Crystal record: Hg4Si3GeTe4 (P3m1)

This crystal was built from HgGeTe (P3m1) by replacing 75% of the Ge by Si in an ordered pattern.

Method
Structure relaxed by r2SCAN+rVV10 in our DFT code. Relaxed separately: rVV10 (our DFT code).

Computing times, on virtual CPUs of a shared AMD EPYC server
Method | k-points | One run
r2SCAN+rVV10 (our DFT code) | 5×4×4 | 93 s on 1 CPU
rVV10 (our DFT code) | 5×4×4 | 66 s on 1 CPU
r2SCAN+rVV10 (our DFT code, second run) | 5×4×4 | 54 s on 1 CPU
HSE06 (our DFT code) | 5×4×4 | 2.5 min on 6 CPUs
One run is the wall time to compute the 12-atom cell from scratch, at fixed geometry with those k-points, plus any analysis of its bands, orbitals and charges, which differs between methods.

The density of states is a broadened average over interpolated bands, and can be 20% or more from the value at the Fermi level itself.

Structure
The crystal is trigonal (P3m1). Its primitive cell in POSCAR format:
Hg4Si3GeTe4
1.0
0 0 5.4248
8.0631 0 0
4.0315 6.9828 0
Si Ge Te Hg
3 1 4 4
Direct
0.3105 0.8363 0.3363
0.3105 0.8363 0.8273
0.3105 0.3273 0.3363
0.2961 0.3333 0.8333
0.5864 0.1638 0.1725
0.5864 0.1638 0.6638
0.5835 0.6667 0.1667
0.5864 0.6725 0.6638
0.0019 0.9881 0.006
0.009 0 0.5
0.0019 0.506 0.006
0.0019 0.506 0.4881

Properties
Formation energy (eV/atom): r2SCAN+rVV10 gives 0.138, rVV10 gives 0.118
Volume per atom (Å³): r2SCAN+rVV10 gives 25.45, rVV10 gives 28.66
Bulk modulus (GPa): rVV10 gives 14
Density of states within 0.4 eV of E_F (states/eV per atom): r2SCAN+rVV10 gives 0.31, rVV10 gives 0.22
Shear modulus (GPa): rVV10 gives 9
Debye temperature from elasticity (K): rVV10 gives 118

It has no band gap in r2SCAN+rVV10. It has none in HSE06 either. BEEF-vdW in the program VASP has no result, as its relaxation didn't settle in 14 steps.

Stability
At 0 K, r2SCAN+rVV10 finds no imaginary vibration at the zone centre. In r2SCAN+rVV10 it is unstable against its elements.